Relaxed structures: YNbO4

In YNbO4, every Y atom was replaced by Ga or Lu. Each began in the structure of YNbO4, and the atoms and the lattice relaxed within its symmetry.

YNbO4 (C2/m), relaxed in r2SCAN+rVV10 (our DFT code):
{"group": "C2/m", "cell": {"a": 13.445, "b": 3.967, "c": 7.121, "beta": 106.23}, "sites": [["Nb", "4i", 0.0973, 0, 0.7043], ["O", "4i", 0.049, 0, 0.3689], ["O", "4i", 0.1219, 0.5, 0.6885], ["O", "4i", 0.1327, 0, 0.9695], ["O", "4i", 0.2399, 0, 0.639], ["Y", "4i", 0.1956, 0, 0.2864]]}

YNbO4 (C2/m), relaxed in vdW-DF-C09 (SIESTA):
{"group": "C2/m", "cell": {"a": 13.448, "b": 3.971, "c": 7.112, "beta": 106.1}, "sites": [["Nb", "4i", 0.0974, 0, 0.7016], ["O", "4i", 0.0499, 0, 0.369], ["O", "4i", 0.1214, 0.5, 0.6853], ["O", "4i", 0.134, 0, 0.9692], ["O", "4i", 0.2405, 0, 0.6378], ["Y", "4i", 0.1959, 0, 0.2855]]}

LuNbO4 (C2/m), relaxed in r2SCAN+rVV10 (our DFT code):
{"group": "C2/m", "cell": {"a": 13.249, "b": 3.946, "c": 7.026, "beta": 106.49}, "sites": [["Lu", "4i", 0.1962, 0, 0.2914], ["Nb", "4i", 0.0985, 0, 0.7097], ["O", "4i", 0.05, 0, 0.3682], ["O", "4i", 0.1244, 0.5, 0.6922], ["O", "4i", 0.133, 0, 0.9781], ["O", "4i", 0.243, 0, 0.6415]]}

LuNbO4 (C2/m), relaxed in vdW-DF-C09 (SIESTA):
{"group": "C2/m", "cell": {"a": 13.292, "b": 3.95, "c": 7.035, "beta": 106.45}, "sites": [["Lu", "4i", 0.1959, 0, 0.2903], ["Nb", "4i", 0.0985, 0, 0.7072], ["O", "4i", 0.0506, 0, 0.3687], ["O", "4i", 0.1238, 0.5, 0.6893], ["O", "4i", 0.1334, 0, 0.9775], ["O", "4i", 0.2433, 0, 0.6407]]}
